Crystal record: AgPt2Zn2Ga2 (R-3m)

This crystal was built from MgPt2Zn2Ga2 (R-3m) by replacing Mg by Ag.

How was it computed?
Structure relaxed by r2SCAN in our DFT code. Relaxed separately: PBEsol (our DFT code).

Computing times, on virtual CPUs of a shared AMD EPYC server
Method | k-points | One run
r2SCAN (our DFT code) | 11×11×11 | 93 s on 1 CPU
PBEsol (our DFT code) | 11×11×11 | 66 s on 1 CPU
TM (VASP) | 11×11×11 | not given
SCAN (VASP) | 11×11×11 | not given
HSE06 (our DFT code) | 9×9×9 | 50 s on 12 CPUs
HSE12s (our DFT code) | 9×9×9 | 52 s on 12 CPUs
One run is the wall time to compute the 7-atom cell from scratch, at fixed geometry with those k-points, plus any analysis of its bands, orbitals and charges, which differs between methods.

The resistivity is only the part that phonons cause in a perfect, ordered crystal, by the Boltzmann equation with harmonic phonons and no thermal expansion. In tests, half of 74 compounds measured 1.1 to 2 times r2SCAN's value, or 1.2 to 2.1 times PBEsol's, in part from their defects. A quarter measured more, carbides often several times as much, and a few about a third less than was computed. Spin-orbit coupling is left out, and can matter with Pt: in tests with Ta, W, Re, Ir and Pt, leaving it out put the resistivity 4 to 36% low. The mean over directions is the inverse of the mean conductivity, and is near a polycrystal's value.

Where are the atoms?
The crystal is trigonal (R-3m). Its primitive cell in JSON:
{"lattice_angstrom": [[-4.32, 0.0, 0.0], [2.16, -3.7412, 0.0], [2.16, 1.2471, 6.8777]], "species": ["Ag", "Zn", "Zn", "Ga", "Ga", "Pt", "Pt"], "fractional": [[0.0, 0.0, 0.0], [0.2682, 0.1341, 0.4023], [0.7318, 0.8659, 0.5977], [0.7911, 0.3956, 0.1867], [0.2089, 0.6044, 0.8133], [0.5146, 0.2573, 0.7719], [0.4854, 0.7427, 0.2281]]}

What does the calculation predict?
Method | Formation energy (eV/atom) | Volume per atom (Å³) | Resistivity from phonons at 300 K (mean over directions), in μΩ cm | Bulk modulus (GPa)
r2SCAN | −0.441 | 15.88 | 11.7 | n/a
PBEsol | −0.412 | 15.63 | 11.4 | 140

It has no band gap in r2SCAN. It has none in HSE06 or HSE12s either.

What is known of its stability?
At 0 K, r2SCAN finds no imaginary vibration in a supercell of 448 atoms.